Hexagonal Hf7ZrN8 from first principles

The starting structure is that of HfN (P6_3/mmc), with 1/8 of the Hf replaced by Zr in one ordered arrangement.

How was it computed?
PBEsol: plane-wave DFT (VASP), gave the structure
MACE-MPA-0: machine-learned potential, relaxed for itself

Computing times, on virtual CPUs of a shared server
Method | k-points | One run
PBEsol (VASP) | 13×13×2 | 3.5 min on 4 CPUs
MACE-MPA-0 | n/a | 1 s on 1 CPU
One run is the wall time to compute the 16-atom cell from scratch, at fixed geometry with those k-points, plus any analysis of its bands, orbitals and charges, which differs between methods.

The density of states is a broadened average over interpolated bands, and can be 20% or more from the value at the Fermi level itself.

Where are the atoms?
{"space_group": "P-6m2 (No. 187)", "abc_angstrom": [3.125, 3.125, 21.547], "angles": [90, 90, 120], "sites": [["N", "2g", 0, 0, 0.1884], ["N", "2g", 0, 0, 0.0641], ["N", "2g", 0, 0, 0.313], ["N", "2g", 0, 0, 0.4377], ["Zr", "1e", 0.6667, 0.3333, 0], ["Hf", "2h", 0.3333, 0.6667, 0.1257], ["Hf", "2i", 0.6667, 0.3333, 0.2505], ["Hf", "1f", 0.6667, 0.3333, 0.5], ["Hf", "2h", 0.3333, 0.6667, 0.3753]]}

What is known of its stability?
At 0 K, MACE-MPA-0 finds no imaginary vibration in a supercell of 64 atoms.

What does the calculation predict?
Property | PBEsol | MACE-MPA-0
Formation energy (eV/atom) | −1.948 | −1.773
Volume per atom (Å³) | 11.39 | 11.74
Bulk modulus (GPa) | n/a | 265
Density of states within 0.4 eV of E_F (states/eV per atom) | 0.24 | n/a

It has no band gap in PBEsol, and the states at the Fermi level are mainly Hf d.